Relaxed structures: Ni3Pt

One point defect at a time was put into Ni3Pt: Ni vacancy; C interstitial. The perfect cell has 32 atoms. Its lattice was held, and the atoms relaxed.

A neutral Ni vacancy in Ni3Pt (Pm-3m), 32-atom cell, spin-polarized, relaxed in PBE (VASP):
{"group": "P4/mmm", "cell": {"a": 7.31, "c": 7.31}, "sites": [["Ni", "1b", 0, 0, 0.5], ["Ni", "1c", 0.5, 0.5, 0], ["Ni", "1d", 0.5, 0.5, 0.5], ["Ni", "2e", 0, 0.5, 0.5], ["Ni", "2f", 0, 0.5, 0], ["Ni", "8s", 0, 0.2488, 0.2492], ["Ni", "8t", 0.2489, 0.5, 0.2493], ["Pt", "4j", 0.2462, 0.2462, 0], ["Pt", "4k", 0.2498, 0.2498, 0.5]]}

A neutral C interstitial in Ni3Pt (Pm-3m), 32-atom cell, spin-polarized, relaxed in PBE (VASP):
{"group": "Pm-3m", "cell": {"a": 7.31}, "sites": [["C", "1a", 0, 0, 0], ["Ni", "6e", 0, 0, 0.2576], ["Ni", "6f", 0.2497, 0.5, 0.5], ["Ni", "12h", 0, 0.2518, 0.5], ["Pt", "8g", 0.2532, 0.2532, 0.2532]]}
